Relaxed structures: Sr2Au2ZnSi5

A uniaxial stress strained Sr2Au2ZnSi5 along [100]. Positive strain is tensile. Indices refer to the conventional cell of the ordered crystal (Amm2). On the tetragonal axes of the simpler crystal in which Zn and Si aren't told apart, [100] is of the type <110>. The atoms and the rest of the lattice relaxed, so that the only stress is the imposed one.

Sr2Au2ZnSi5 (Amm2), relaxed in r2SCAN (our DFT code):
{"group": "Amm2", "cell": {"a": 6.274, "b": 6.195, "c": 10.147}, "sites": [["Au", "2a", 0, 0, 0.622], ["Au", "2b", 0.5, 0, 0.1346], ["Si", "2a", 0, 0, 0.3724], ["Si", "8f", 0.2439, 0.2477, 0.2492], ["Sr", "2a", 0, 0, 0.9933], ["Sr", "2b", 0.5, 0, 0.4941], ["Zn", "2b", 0.5, 0, 0.8772]]}

Sr2Au2ZnSi5 (Amm2), relaxed in WC (GPAW):
{"group": "Amm2", "cell": {"a": 6.236, "b": 6.162, "c": 10.141}, "sites": [["Au", "2a", 0, 0, 0.3799], ["Au", "2b", 0.5, 0, 0.8672], ["Si", "2a", 0, 0, 0.6275], ["Si", "8f", 0.2462, 0.2495, 0.2502], ["Sr", "2a", 0, 0, 0.0056], ["Sr", "2b", 0.5, 0, 0.5068], ["Zn", "2b", 0.5, 0, 0.1217]]}

Sr2Au2ZnSi5 (Amm2), relaxed in r2SCAN+SOC (our DFT code):
{"group": "Amm2", "cell": {"a": 6.263, "b": 6.188, "c": 10.128}, "sites": [["Au", "2a", 0, 0, 0.6226], ["Au", "2b", 0.5, 0, 0.1351], ["Si", "2a", 0, 0, 0.3732], ["Si", "8f", 0.244, 0.2476, 0.2488], ["Sr", "2a", 0, 0, 0.9927], ["Sr", "2b", 0.5, 0, 0.4937], ["Zn", "2b", 0.5, 0, 0.8778]]}

Sr2Au2ZnSi5 (Amm2), relaxed in mBEEF (VASP):
{"group": "Amm2", "cell": {"a": 6.246, "b": 6.195, "c": 10.088}, "sites": [["Au", "2a", 0, 0, 0.6242], ["Au", "2b", 0.5, 0, 0.1367], ["Si", "2a", 0, 0, 0.3716], ["Si", "8f", 0.2424, 0.2455, 0.2487], ["Sr", "2a", 0, 0, 0.9928], ["Sr", "2b", 0.5, 0, 0.4955], ["Zn", "2b", 0.5, 0, 0.8749]]}

Sr2Au2ZnSi5 (Amm2), relaxed in HSE06 (our DFT code):
{"group": "Amm2", "cell": {"a": 6.284, "b": 6.201, "c": 10.178}, "sites": [["Au", "2a", 0, 0, 0.6217], ["Au", "2b", 0.5, 0, 0.136], ["Si", "2a", 0, 0, 0.3739], ["Si", "8f", 0.2407, 0.2451, 0.2488], ["Sr", "2a", 0, 0, 0.9917], ["Sr", "2b", 0.5, 0, 0.4938], ["Zn", "2b", 0.5, 0, 0.8779]]}

Sr2Au2ZnSi5 (Amm2), relaxed in LDA (SIESTA):
{"group": "Amm2", "cell": {"a": 6.187, "b": 6.115, "c": 10.016}, "sites": [["Au", "2a", 0, 0, 0.62], ["Au", "2b", 0.5, 0, 0.1313], ["Si", "2a", 0, 0, 0.3732], ["Si", "8f", 0.2464, 0.2499, 0.7501], ["Sr", "2a", 0, 0, 0.9934], ["Sr", "2b", 0.5, 0, 0.4941], ["Zn", "2b", 0.5, 0, 0.8779]]}

Sr2Au2ZnSi5 (Amm2), -1% uniaxial strain along [100], relaxed in r2SCAN (our DFT code):
{"group": "Amm2", "cell": {"a": 6.212, "b": 6.207, "c": 10.19}, "sites": [["Au", "2a", 0, 0, 0.6214], ["Au", "2b", 0.5, 0, 0.1337], ["Si", "2a", 0, 0, 0.3728], ["Si", "8f", 0.2445, 0.2479, 0.2494], ["Sr", "2a", 0, 0, 0.9937], ["Sr", "2b", 0.5, 0, 0.4936], ["Zn", "2b", 0.5, 0, 0.8778]]}

Sr2Au2ZnSi5 (Amm2), -1% uniaxial strain along [100], relaxed in PBEsol (our DFT code):
{"group": "Amm2", "cell": {"a": 6.15, "b": 6.15, "c": 10.143}, "sites": [["Au", "2a", 0, 0, 0.6201], ["Au", "2b", 0.5, 0, 0.1329], ["Si", "2a", 0, 0, 0.3735], ["Si", "8f", 0.2468, 0.2491, 0.7496], ["Sr", "2a", 0, 0, 0.9941], ["Sr", "2b", 0.5, 0, 0.492], ["Zn", "2b", 0.5, 0, 0.8795]]}

Sr2Au2ZnSi5 (Amm2), -1% uniaxial strain along [100], relaxed in r2SCAN+SOC (our DFT code):
{"group": "Amm2", "cell": {"a": 6.2, "b": 6.207, "c": 10.162}, "sites": [["Au", "2a", 0, 0, 0.3778], ["Au", "2b", 0.5, 0, 0.8656], ["Si", "2a", 0, 0, 0.6265], ["Si", "8f", 0.2444, 0.2478, 0.751], ["Sr", "2a", 0, 0, 0.007], ["Sr", "2b", 0.5, 0, 0.5068], ["Zn", "2b", 0.5, 0, 0.1218]]}

Sr2Au2ZnSi5 (Amm2), -1% uniaxial strain along [100], relaxed in mBEEF (VASP):
{"group": "Amm2", "cell": {"a": 6.184, "b": 6.193, "c": 10.152}, "sites": [["Au", "2a", 0, 0, 0.6231], ["Au", "2b", 0.5, 0, 0.1361], ["Si", "2a", 0, 0, 0.3714], ["Si", "8f", 0.2434, 0.2467, 0.2487], ["Sr", "2a", 0, 0, 0.9932], ["Sr", "2b", 0.5, 0, 0.4945], ["Zn", "2b", 0.5, 0, 0.8773]]}

Sr2Au2ZnSi5 (Amm2), -1% uniaxial strain along [100], relaxed in HSE06 (our DFT code):
{"group": "Amm2", "cell": {"a": 6.219, "b": 6.209, "c": 10.229}, "sites": [["Au", "2a", 0, 0, 0.621], ["Au", "2b", 0.5, 0, 0.135], ["Si", "2a", 0, 0, 0.3743], ["Si", "8f", 0.2413, 0.2456, 0.249], ["Sr", "2a", 0, 0, 0.9922], ["Sr", "2b", 0.5, 0, 0.493], ["Zn", "2b", 0.5, 0, 0.8788]]}

Sr2Au2ZnSi5 (Amm2), -1% uniaxial strain along [100], relaxed in LDA (SIESTA):
{"group": "Amm2", "cell": {"a": 6.126, "b": 6.124, "c": 10.065}, "sites": [["Au", "2a", 0, 0, 0.6194], ["Au", "2b", 0.5, 0, 0.1304], ["Si", "2a", 0, 0, 0.3738], ["Si", "8f", 0.2467, 0.2498, 0.7503], ["Sr", "2a", 0, 0, 0.9936], ["Sr", "2b", 0.5, 0, 0.4936], ["Zn", "2b", 0.5, 0, 0.8787]]}

Sr2Au2ZnSi5 (Amm2), -0.5% uniaxial strain along [100], relaxed in r2SCAN (our DFT code):
{"group": "Amm2", "cell": {"a": 6.244, "b": 6.201, "c": 10.168}, "sites": [["Au", "2a", 0, 0, 0.6217], ["Au", "2b", 0.5, 0, 0.1341], ["Si", "2a", 0, 0, 0.3726], ["Si", "8f", 0.2442, 0.2478, 0.2493], ["Sr", "2a", 0, 0, 0.9935], ["Sr", "2b", 0.5, 0, 0.4939], ["Zn", "2b", 0.5, 0, 0.8775]]}

Sr2Au2ZnSi5 (Amm2), -0.5% uniaxial strain along [100], relaxed in PBEsol (our DFT code):
{"group": "Amm2", "cell": {"a": 6.181, "b": 6.143, "c": 10.121}, "sites": [["Au", "2a", 0, 0, 0.6204], ["Au", "2b", 0.5, 0, 0.1333], ["Si", "2a", 0, 0, 0.3733], ["Si", "8f", 0.2466, 0.2492, 0.7495], ["Sr", "2a", 0, 0, 0.994], ["Sr", "2b", 0.5, 0, 0.4923], ["Zn", "2b", 0.5, 0, 0.8792]]}

Sr2Au2ZnSi5 (Amm2), -0.5% uniaxial strain along [100], relaxed in r2SCAN+SOC (our DFT code):
{"group": "Amm2", "cell": {"a": 6.231, "b": 6.197, "c": 10.145}, "sites": [["Au", "2a", 0, 0, 0.6224], ["Au", "2b", 0.5, 0, 0.1347], ["Si", "2a", 0, 0, 0.3734], ["Si", "8f", 0.2442, 0.2477, 0.2489], ["Sr", "2a", 0, 0, 0.9929], ["Sr", "2b", 0.5, 0, 0.4935], ["Zn", "2b", 0.5, 0, 0.878]]}

Sr2Au2ZnSi5 (Amm2), -0.5% uniaxial strain along [100], relaxed in mBEEF (VASP):
{"group": "Amm2", "cell": {"a": 6.216, "b": 6.202, "c": 10.107}, "sites": [["Au", "2a", 0, 0, 0.6242], ["Au", "2b", 0.5, 0, 0.1361], ["Si", "2a", 0, 0, 0.372], ["Si", "8f", 0.2427, 0.2454, 0.2488], ["Sr", "2a", 0, 0, 0.993], ["Sr", "2b", 0.5, 0, 0.4954], ["Zn", "2b", 0.5, 0, 0.8746]]}

Sr2Au2ZnSi5 (Amm2), -0.5% uniaxial strain along [100], relaxed in HSE06 (our DFT code):
{"group": "Amm2", "cell": {"a": 6.251, "b": 6.206, "c": 10.203}, "sites": [["Au", "2a", 0, 0, 0.3786], ["Au", "2b", 0.5, 0, 0.8645], ["Si", "2a", 0, 0, 0.6259], ["Si", "8f", 0.241, 0.2453, 0.7511], ["Sr", "2a", 0, 0, 0.008], ["Sr", "2b", 0.5, 0, 0.5066], ["Zn", "2b", 0.5, 0, 0.1216]]}

Sr2Au2ZnSi5 (Amm2), -0.5% uniaxial strain along [100], relaxed in LDA (SIESTA):
{"group": "Amm2", "cell": {"a": 6.157, "b": 6.119, "c": 10.04}, "sites": [["Au", "2a", 0, 0, 0.6197], ["Au", "2b", 0.5, 0, 0.1308], ["Si", "2a", 0, 0, 0.3735], ["Si", "8f", 0.2466, 0.2498, 0.7502], ["Sr", "2a", 0, 0, 0.9935], ["Sr", "2b", 0.5, 0, 0.4938], ["Zn", "2b", 0.5, 0, 0.8783]]}

Sr2Au2ZnSi5 (Amm2), +0.5% uniaxial strain along [100], relaxed in r2SCAN (our DFT code):
{"group": "Amm2", "cell": {"a": 6.306, "b": 6.189, "c": 10.126}, "sites": [["Au", "2a", 0, 0, 0.6223], ["Au", "2b", 0.5, 0, 0.1351], ["Si", "2a", 0, 0, 0.3722], ["Si", "8f", 0.2437, 0.2475, 0.2491], ["Sr", "2a", 0, 0, 0.9931], ["Sr", "2b", 0.5, 0, 0.4944], ["Zn", "2b", 0.5, 0, 0.8769]]}

Sr2Au2ZnSi5 (Amm2), +0.5% uniaxial strain along [100], relaxed in PBEsol (our DFT code):
{"group": "Amm2", "cell": {"a": 6.243, "b": 6.129, "c": 10.078}, "sites": [["Au", "2a", 0, 0, 0.621], ["Au", "2b", 0.5, 0, 0.1341], ["Si", "2a", 0, 0, 0.3729], ["Si", "8f", 0.2462, 0.2494, 0.7493], ["Sr", "2a", 0, 0, 0.9938], ["Sr", "2b", 0.5, 0, 0.4928], ["Zn", "2b", 0.5, 0, 0.8785]]}

Sr2Au2ZnSi5 (Amm2), +0.5% uniaxial strain along [100], relaxed in r2SCAN+SOC (our DFT code):
{"group": "Amm2", "cell": {"a": 6.294, "b": 6.178, "c": 10.112}, "sites": [["Au", "2a", 0, 0, 0.6229], ["Au", "2b", 0.5, 0, 0.1354], ["Si", "2a", 0, 0, 0.3731], ["Si", "8f", 0.2438, 0.2474, 0.2488], ["Sr", "2a", 0, 0, 0.9926], ["Sr", "2b", 0.5, 0, 0.4939], ["Zn", "2b", 0.5, 0, 0.8776]]}

Sr2Au2ZnSi5 (Amm2), +0.5% uniaxial strain along [100], relaxed in mBEEF (VASP):
{"group": "Amm2", "cell": {"a": 6.278, "b": 6.188, "c": 10.069}, "sites": [["Au", "2a", 0, 0, 0.3758], ["Au", "2b", 0.5, 0, 0.8626], ["Si", "2a", 0, 0, 0.6287], ["Si", "8f", 0.2421, 0.2455, 0.7514], ["Sr", "2a", 0, 0, 0.0074], ["Sr", "2b", 0.5, 0, 0.5044], ["Zn", "2b", 0.5, 0, 0.125]]}

Sr2Au2ZnSi5 (Amm2), +0.5% uniaxial strain along [100], relaxed in HSE06 (our DFT code):
{"group": "Amm2", "cell": {"a": 6.314, "b": 6.196, "c": 10.159}, "sites": [["Au", "2a", 0, 0, 0.622], ["Au", "2b", 0.5, 0, 0.1365], ["Si", "2a", 0, 0, 0.3737], ["Si", "8f", 0.2404, 0.2449, 0.2487], ["Sr", "2a", 0, 0, 0.9914], ["Sr", "2b", 0.5, 0, 0.4942], ["Zn", "2b", 0.5, 0, 0.8776]]}

Sr2Au2ZnSi5 (Amm2), +0.5% uniaxial strain along [100], relaxed in LDA (SIESTA):
{"group": "Amm2", "cell": {"a": 6.219, "b": 6.109, "c": 9.992}, "sites": [["Au", "2a", 0, 0, 0.6202], ["Au", "2b", 0.5, 0, 0.1317], ["Si", "2a", 0, 0, 0.3729], ["Si", "8f", 0.2462, 0.2499, 0.75], ["Sr", "2a", 0, 0, 0.9934], ["Sr", "2b", 0.5, 0, 0.4944], ["Zn", "2b", 0.5, 0, 0.8776]]}

Sr2Au2ZnSi5 (Amm2), +1% uniaxial strain along [100], relaxed in r2SCAN (our DFT code):
{"group": "Amm2", "cell": {"a": 6.338, "b": 6.181, "c": 10.108}, "sites": [["Au", "2a", 0, 0, 0.6226], ["Au", "2b", 0.5, 0, 0.1355], ["Si", "2a", 0, 0, 0.3721], ["Si", "8f", 0.2434, 0.2473, 0.249], ["Sr", "2a", 0, 0, 0.9929], ["Sr", "2b", 0.5, 0, 0.4947], ["Zn", "2b", 0.5, 0, 0.8766]]}

Sr2Au2ZnSi5 (Amm2), +1% uniaxial strain along [100], relaxed in PBEsol (our DFT code):
{"group": "Amm2", "cell": {"a": 6.274, "b": 6.121, "c": 10.058}, "sites": [["Au", "2a", 0, 0, 0.6212], ["Au", "2b", 0.5, 0, 0.1345], ["Si", "2a", 0, 0, 0.3726], ["Si", "8f", 0.246, 0.2494, 0.7493], ["Sr", "2a", 0, 0, 0.9936], ["Sr", "2b", 0.5, 0, 0.4931], ["Zn", "2b", 0.5, 0, 0.8783]]}

Sr2Au2ZnSi5 (Amm2), +1% uniaxial strain along [100], relaxed in WC (GPAW):
{"group": "Amm2", "cell": {"a": 6.298, "b": 6.147, "c": 10.099}, "sites": [["Au", "2a", 0, 0, 0.6207], ["Au", "2b", 0.5, 0, 0.1336], ["Si", "2a", 0, 0, 0.3721], ["Si", "8f", 0.2457, 0.2498, 0.7496], ["Sr", "2a", 0, 0, 0.9941], ["Sr", "2b", 0.5, 0, 0.4937], ["Zn", "2b", 0.5, 0, 0.8777]]}

Sr2Au2ZnSi5 (Amm2), +1% uniaxial strain along [100], relaxed in r2SCAN+SOC (our DFT code):
{"group": "Amm2", "cell": {"a": 6.325, "b": 6.169, "c": 10.097}, "sites": [["Au", "2a", 0, 0, 0.6231], ["Au", "2b", 0.5, 0, 0.1357], ["Si", "2a", 0, 0, 0.3729], ["Si", "8f", 0.2436, 0.2473, 0.2487], ["Sr", "2a", 0, 0, 0.9924], ["Sr", "2b", 0.5, 0, 0.4941], ["Zn", "2b", 0.5, 0, 0.8774]]}

Sr2Au2ZnSi5 (Amm2), +1% uniaxial strain along [100], relaxed in mBEEF (VASP):
{"group": "Amm2", "cell": {"a": 6.309, "b": 6.18, "c": 10.051}, "sites": [["Au", "2a", 0, 0, 0.6242], ["Au", "2b", 0.5, 0, 0.1381], ["Si", "2a", 0, 0, 0.3708], ["Si", "8f", 0.2419, 0.2457, 0.2485], ["Sr", "2a", 0, 0, 0.9923], ["Sr", "2b", 0.5, 0, 0.4958], ["Zn", "2b", 0.5, 0, 0.8753]]}

Sr2Au2ZnSi5 (Amm2), +1% uniaxial strain along [100], relaxed in HSE06 (our DFT code):
{"group": "Amm2", "cell": {"a": 6.345, "b": 6.188, "c": 10.142}, "sites": [["Au", "2a", 0, 0, 0.3777], ["Au", "2b", 0.5, 0, 0.8631], ["Si", "2a", 0, 0, 0.6264], ["Si", "8f", 0.2402, 0.2447, 0.7513], ["Sr", "2a", 0, 0, 0.0088], ["Sr", "2b", 0.5, 0, 0.5055], ["Zn", "2b", 0.5, 0, 0.1227]]}

Sr2Au2ZnSi5 (Amm2), +1% uniaxial strain along [100], relaxed in LDA (SIESTA):
{"group": "Amm2", "cell": {"a": 6.25, "b": 6.102, "c": 9.971}, "sites": [["Au", "2a", 0, 0, 0.3796], ["Au", "2b", 0.5, 0, 0.8678], ["Si", "2a", 0, 0, 0.6274], ["Si", "8f", 0.246, 0.25, 0.25], ["Sr", "2a", 0, 0, 0.0067], ["Sr", "2b", 0.5, 0, 0.5053], ["Zn", "2b", 0.5, 0, 0.1227]]}

Sr2Au2ZnSi5 (Amm2), +1% uniaxial strain along [100], other dimensions held, relaxed in r2SCAN (our DFT code):
{"group": "Amm2", "cell": {"a": 6.338, "b": 6.196, "c": 10.145}, "sites": [["Au", "2a", 0, 0, 0.3774], ["Au", "2b", 0.5, 0, 0.8645], ["Si", "2a", 0, 0, 0.6279], ["Si", "8f", 0.2432, 0.2471, 0.751], ["Sr", "2a", 0, 0, 0.0071], ["Sr", "2b", 0.5, 0, 0.5054], ["Zn", "2b", 0.5, 0, 0.1233]]}

Sr2Au2ZnSi5 (Amm2), +1% uniaxial strain along [100], other dimensions held, relaxed in PBEsol (our DFT code):
{"group": "Amm2", "cell": {"a": 6.274, "b": 6.137, "c": 10.098}, "sites": [["Au", "2a", 0, 0, 0.6212], ["Au", "2b", 0.5, 0, 0.1345], ["Si", "2a", 0, 0, 0.3728], ["Si", "8f", 0.2459, 0.2496, 0.7492], ["Sr", "2a", 0, 0, 0.9936], ["Sr", "2b", 0.5, 0, 0.4929], ["Zn", "2b", 0.5, 0, 0.8784]]}

Sr2Au2ZnSi5 (Amm2), +1% uniaxial strain along [100], other dimensions held, relaxed in r2SCAN+SOC (our DFT code):
{"group": "Amm2", "cell": {"a": 6.325, "b": 6.188, "c": 10.128}, "sites": [["Au", "2a", 0, 0, 0.6232], ["Au", "2b", 0.5, 0, 0.1358], ["Si", "2a", 0, 0, 0.373], ["Si", "8f", 0.2434, 0.247, 0.2486], ["Sr", "2a", 0, 0, 0.9924], ["Sr", "2b", 0.5, 0, 0.4941], ["Zn", "2b", 0.5, 0, 0.8774]]}

Sr2Au2ZnSi5 (Amm2), +1% uniaxial strain along [100], other dimensions held, relaxed in mBEEF (VASP):
{"group": "Amm2", "cell": {"a": 6.309, "b": 6.197, "c": 10.084}, "sites": [["Au", "2a", 0, 0, 0.3757], ["Au", "2b", 0.5, 0, 0.8619], ["Si", "2a", 0, 0, 0.6292], ["Si", "8f", 0.2417, 0.2453, 0.7516], ["Sr", "2a", 0, 0, 0.0078], ["Sr", "2b", 0.5, 0, 0.5043], ["Zn", "2b", 0.5, 0, 0.1243]]}

Sr2Au2ZnSi5 (Amm2), +1% uniaxial strain along [100], other dimensions held, relaxed in HSE06 (our DFT code):
{"group": "Amm2", "cell": {"a": 6.345, "b": 6.2, "c": 10.183}, "sites": [["Au", "2a", 0, 0, 0.6222], ["Au", "2b", 0.5, 0, 0.1369], ["Si", "2a", 0, 0, 0.3736], ["Si", "8f", 0.24, 0.2445, 0.2486], ["Sr", "2a", 0, 0, 0.9912], ["Sr", "2b", 0.5, 0, 0.4944], ["Zn", "2b", 0.5, 0, 0.8775]]}

Sr2Au2ZnSi5 (Amm2), +1% uniaxial strain along [100], other dimensions held, relaxed in LDA (SIESTA):
{"group": "Amm2", "cell": {"a": 6.25, "b": 6.115, "c": 10.015}, "sites": [["Au", "2a", 0, 0, 0.6204], ["Au", "2b", 0.5, 0, 0.132], ["Si", "2a", 0, 0, 0.3729], ["Si", "8f", 0.2459, 0.2498, 0.2499], ["Sr", "2a", 0, 0, 0.9933], ["Sr", "2b", 0.5, 0, 0.4946], ["Zn", "2b", 0.5, 0, 0.8775]]}
